Relaxed structures: FeAlGe

One point defect at a time was put into FeAlGe: Al-on-Fe antisite; Ge-on-Fe antisite; Al-on-Ge antisite. The perfect cell has 27 atoms. Its lattice was held, and the atoms relaxed.

A neutral Al-on-Fe antisite in FeAlGe (I4mm), 27-atom cell, spin-polarized, relaxed in r2SCAN:
{"group": "I4mm", "cell": {"a": 9.463, "c": 7.829}, "sites": [["Al", "2a", 0, 0, 0.3294], ["Al", "2a", 0, 0, 0.662], ["Al", "8c", 0.1707, 0.1707, 0.8327], ["Al", "8d", 0, 0.3315, 0.3323], ["Fe", "8c", 0.1644, 0.1644, 0.1668], ["Fe", "8d", 0, 0.3322, 0.6695], ["Ge", "2a", 0, 0, 0.0119], ["Ge", "8c", 0.1741, 0.1741, 0.511], ["Ge", "8d", 0, 0.3353, 0.012]]}

A neutral Al-on-Fe antisite in FeAlGe (I4mm), 27-atom cell, spin-polarized, relaxed in PBEsol:
{"group": "I4mm", "cell": {"a": 9.41, "c": 7.844}, "sites": [["Al", "2a", 0, 0, 0.3299], ["Al", "2a", 0, 0, 0.6627], ["Al", "8c", 0.1716, 0.1716, 0.8324], ["Al", "8d", 0, 0.3317, 0.3321], ["Fe", "8c", 0.1639, 0.1639, 0.1654], ["Fe", "8d", 0, 0.3344, 0.6689], ["Ge", "2a", 0, 0, 0.0117], ["Ge", "8c", 0.1733, 0.1733, 0.5125], ["Ge", "8d", 0, 0.3345, 0.0128]]}

A neutral Ge-on-Fe antisite in FeAlGe (I4mm), 27-atom cell, spin-polarized, relaxed in r2SCAN:
{"group": "I4mm", "cell": {"a": 9.463, "c": 7.829}, "sites": [["Al", "2a", 0, 0, 0.3321], ["Al", "8c", 0.1627, 0.1627, 0.828], ["Al", "8d", 0, 0.332, 0.3343], ["Fe", "8c", 0.165, 0.165, 0.1731], ["Fe", "8d", 0, 0.3352, 0.6696], ["Ge", "2a", 0, 0, 0.0246], ["Ge", "2a", 0, 0, 0.6454], ["Ge", "8c", 0.1825, 0.1825, 0.5067], ["Ge", "8d", 0, 0.3344, 0.0131]]}

A neutral Ge-on-Fe antisite in FeAlGe (I4mm), 27-atom cell, spin-polarized, relaxed in PBEsol:
{"group": "I4mm", "cell": {"a": 9.41, "c": 7.844}, "sites": [["Al", "2a", 0, 0, 0.3304], ["Al", "8c", 0.1629, 0.1629, 0.8274], ["Al", "8d", 0, 0.3334, 0.3349], ["Fe", "8c", 0.1655, 0.1655, 0.1735], ["Fe", "8d", 0, 0.337, 0.6685], ["Ge", "2a", 0, 0, 0.0236], ["Ge", "2a", 0, 0, 0.6433], ["Ge", "8c", 0.1813, 0.1813, 0.5066], ["Ge", "8d", 0, 0.3325, 0.015]]}

A neutral Al-on-Ge antisite in FeAlGe (I4mm), 27-atom cell, spin-polarized, relaxed in r2SCAN:
{"group": "I4mm", "cell": {"a": 9.463, "c": 7.829}, "sites": [["Al", "2a", 0, 0, 0.6799], ["Al", "2a", 0, 0, 0.998], ["Al", "8c", 0.1649, 0.1649, 0.4958], ["Al", "8d", 0, 0.337, 0.0006], ["Fe", "2a", 0, 0, 0.3307], ["Fe", "8c", 0.1686, 0.1686, 0.8363], ["Fe", "8d", 0, 0.3344, 0.3315], ["Ge", "8c", 0.167, 0.167, 0.1771], ["Ge", "8d", 0, 0.3281, 0.6817]]}

A neutral Al-on-Ge antisite in FeAlGe (I4mm), 27-atom cell, spin-polarized, relaxed in PBEsol:
{"group": "I4mm", "cell": {"a": 9.41, "c": 7.844}, "sites": [["Al", "2a", 0, 0, 0.6802], ["Al", "2a", 0, 0, 0.9972], ["Al", "8c", 0.1652, 0.1652, 0.496], ["Al", "8d", 0, 0.3369, 0.0006], ["Fe", "2a", 0, 0, 0.3308], ["Fe", "8c", 0.1687, 0.1687, 0.8359], ["Fe", "8d", 0, 0.3344, 0.3308], ["Ge", "8c", 0.1668, 0.1668, 0.1775], ["Ge", "8d", 0, 0.3285, 0.6824]]}
